Relaxed structures: NiCuAl3

In NiCuAl3, one Cu atom in 6 was replaced by Li or Au. All runs used one cell of 30 atoms, in which the atoms and the lattice relaxed.

Li substituting for Cu in NiCuAl3 (P-3m1), 1 in 6, relaxed in r2SCAN (VASP):
{"group": "P31m", "cell": {"a": 7.042, "c": 9.812}, "sites": [["Al", "1a", 0, 0, 0.1842], ["Al", "1a", 0, 0, 0.6685], ["Al", "2b", "1/3", "2/3", 0.1827], ["Al", "2b", "1/3", "2/3", 0.6678], ["Al", "3c", 0, 0.333, 0.4988], ["Al", "3c", 0, 0.3358, 0.0047], ["Al", "3c", 0, 0.6637, 0.8159], ["Al", "3c", 0, 0.666, 0.3303], ["Cu", "2b", "1/3", "2/3", 0.9232], ["Cu", "3c", 0, 0.6697, 0.0746], ["Li", "1a", 0, 0, 0.9317], ["Ni", "1a", 0, 0, 0.4258], ["Ni", "2b", "1/3", "2/3", 0.4249], ["Ni", "3c", 0, 0.6658, 0.5733]]}

Li substituting for Cu in NiCuAl3 (P-3m1), 1 in 6, relaxed in PBEsol (GPAW):
{"group": "P31m", "cell": {"a": 7.05, "c": 9.825}, "sites": [["Al", "1a", 0, 0, 0.1844], ["Al", "1a", 0, 0, 0.6691], ["Al", "2b", "1/3", "2/3", 0.1831], ["Al", "2b", "1/3", "2/3", 0.6684], ["Al", "3c", 0, 0.333, 0.4989], ["Al", "3c", 0, 0.3356, 0.0049], ["Al", "3c", 0, 0.6636, 0.8156], ["Al", "3c", 0, 0.666, 0.3298], ["Cu", "2b", "1/3", "2/3", 0.9236], ["Cu", "3c", 0, 0.6696, 0.0741], ["Li", "1a", 0, 0, 0.9311], ["Ni", "1a", 0, 0, 0.4263], ["Ni", "2b", "1/3", "2/3", 0.4254], ["Ni", "3c", 0, 0.6657, 0.5728]]}

Au substituting for Cu in NiCuAl3 (P-3m1), 1 in 6, relaxed in r2SCAN (VASP):
{"group": "P31m", "cell": {"a": 7.071, "c": 9.854}, "sites": [["Al", "1a", 0, 0, 0.1878], ["Al", "1a", 0, 0, 0.6627], ["Al", "2b", "1/3", "2/3", 0.1836], ["Al", "2b", "1/3", "2/3", 0.6671], ["Al", "3c", 0, 0.3333, 0.4992], ["Al", "3c", 0, 0.3406, 0.0057], ["Al", "3c", 0, 0.655, 0.8147], ["Al", "3c", 0, 0.6655, 0.3313], ["Au", "1a", 0, 0, 0.9176], ["Cu", "2b", "1/3", "2/3", 0.9237], ["Cu", "3c", 0, 0.6664, 0.0787], ["Ni", "1a", 0, 0, 0.4253], ["Ni", "2b", "1/3", "2/3", 0.4252], ["Ni", "3c", 0, 0.6658, 0.573]]}

Au substituting for Cu in NiCuAl3 (P-3m1), 1 in 6, relaxed in PBEsol (GPAW):
{"group": "P31m", "cell": {"a": 7.079, "c": 9.869}, "sites": [["Al", "1a", 0, 0, 0.3368], ["Al", "1a", 0, 0, 0.8117], ["Al", "2b", "1/3", "2/3", 0.3324], ["Al", "2b", "1/3", "2/3", 0.8161], ["Al", "3c", 0, 0.3346, 0.6693], ["Al", "3c", 0, 0.3449, 0.1857], ["Al", "3c", 0, 0.6592, 0.9942], ["Al", "3c", 0, 0.6667, 0.5009], ["Au", "1a", 0, 0, 0.0816], ["Cu", "2b", "1/3", "2/3", 0.0761], ["Cu", "3c", 0, 0.3333, 0.9217], ["Ni", "1a", 0, 0, 0.5742], ["Ni", "2b", "1/3", "2/3", 0.5744], ["Ni", "3c", 0, 0.3342, 0.4276]]}
